Relaxed structures: PdAu2In

In PdAu2In at 8 GPa, every In atom was replaced by Cu, Sn or Bi. Each began in the structure of PdAu2In, and the atoms and the lattice relaxed at 8 GPa within its symmetry.

PdAu2In (P3m1), at 8 GPa, relaxed in r2SCAN (VASP):
{"group": "P3m1", "cell": {"a": 3.026, "c": 8.66}, "sites": [["Au", "1a", 0, 0, 0.3768], ["Au", "1c", "2/3", "1/3", 0.119], ["In", "1c", "2/3", "1/3", 0.6347], ["Pd", "1a", 0, 0, 0.8695]]}

PdAu2In (P3m1), at 8 GPa, relaxed in PBEsol (VASP):
{"group": "P3m1", "cell": {"a": 2.963, "c": 8.742}, "sites": [["Au", "1a", 0, 0, 0.3761], ["Au", "1c", "2/3", "1/3", 0.1188], ["In", "1c", "2/3", "1/3", 0.6347], ["Pd", "1a", 0, 0, 0.8703]]}

PdAu2In (P3m1), at 8 GPa, relaxed in PBE (CP2K):
{"group": "P3m1", "cell": {"a": 3.021, "c": 8.855}, "sites": [["Au", "1a", 0, 0, 0.3757], ["Au", "1c", "2/3", "1/3", 0.1193], ["In", "1c", "2/3", "1/3", 0.6344], ["Pd", "1a", 0, 0, 0.8707]]}

PdAu2Cu (P3m1), at 8 GPa, relaxed in r2SCAN (VASP):
{"group": "P3m1", "cell": {"a": 2.77, "c": 8.994}, "sites": [["Au", "1a", 0, 0, 0.3955], ["Au", "1c", "2/3", "1/3", 0.1168], ["Cu", "1c", "2/3", "1/3", 0.632], ["Pd", "1a", 0, 0, 0.8557]]}

PdAu2Cu (P3m1), at 8 GPa, relaxed in PBEsol (VASP):
{"group": "P3m1", "cell": {"a": 2.747, "c": 8.912}, "sites": [["Au", "1a", 0, 0, 0.3938], ["Au", "1c", "2/3", "1/3", 0.1176], ["Cu", "1c", "2/3", "1/3", 0.6314], ["Pd", "1a", 0, 0, 0.8571]]}

PdAu2Cu (P3m1), at 8 GPa, relaxed in PBE (CP2K):
{"group": "P3m1", "cell": {"a": 2.792, "c": 9.056}, "sites": [["Au", "1a", 0, 0, 0.3935], ["Au", "1c", "2/3", "1/3", 0.1179], ["Cu", "1c", "2/3", "1/3", 0.6312], ["Pd", "1a", 0, 0, 0.8573]]}

PdAu2Sn (P3m1), at 8 GPa, relaxed in r2SCAN (VASP):
{"group": "P3m1", "cell": {"a": 3.077, "c": 8.567}, "sites": [["Au", "1a", 0, 0, 0.3758], ["Au", "1c", "2/3", "1/3", 0.1194], ["Pd", "1a", 0, 0, 0.8686], ["Sn", "1c", "2/3", "1/3", 0.6361]]}

PdAu2Sn (P3m1), at 8 GPa, relaxed in PBEsol (VASP):
{"group": "P3m1", "cell": {"a": 3.026, "c": 8.602}, "sites": [["Au", "1a", 0, 0, 0.3748], ["Au", "1c", "2/3", "1/3", 0.1193], ["Pd", "1a", 0, 0, 0.8698], ["Sn", "1c", "2/3", "1/3", 0.6362]]}

PdAu2Sn (P3m1), at 8 GPa, relaxed in PBE (CP2K):
{"group": "P3m1", "cell": {"a": 3.083, "c": 8.779}, "sites": [["Au", "1a", 0, 0, 0.3719], ["Au", "1c", "2/3", "1/3", 0.1196], ["Pd", "1a", 0, 0, 0.8724], ["Sn", "1c", "2/3", "1/3", 0.6361]]}

PdAu2Bi (P3m1), at 8 GPa, relaxed in r2SCAN (VASP) (doubtful):
{"group": "P3m1", "cell": {"a": 3.183, "c": 8.668}, "sites": [["Au", "1a", 0, 0, 0.3586], ["Au", "1c", "2/3", "1/3", 0.1183], ["Bi", "1c", "2/3", "1/3", 0.6398], ["Pd", "1a", 0, 0, 0.8833]]}

PdAu2Bi (P3m1), at 8 GPa, relaxed in PBEsol (VASP):
{"group": "P3m1", "cell": {"a": 3.087, "c": 8.871}, "sites": [["Au", "1a", 0, 0, 0.3585], ["Au", "1c", "2/3", "1/3", 0.1182], ["Bi", "1c", "2/3", "1/3", 0.6395], ["Pd", "1a", 0, 0, 0.8839]]}

PdAu2Bi (P3m1), at 8 GPa, relaxed in PBE (CP2K):
{"group": "P3m1", "cell": {"a": 3.16, "c": 8.989}, "sites": [["Au", "1a", 0, 0, 0.3568], ["Au", "1c", "2/3", "1/3", 0.1188], ["Bi", "1c", "2/3", "1/3", 0.6384], ["Pd", "1a", 0, 0, 0.886]]}
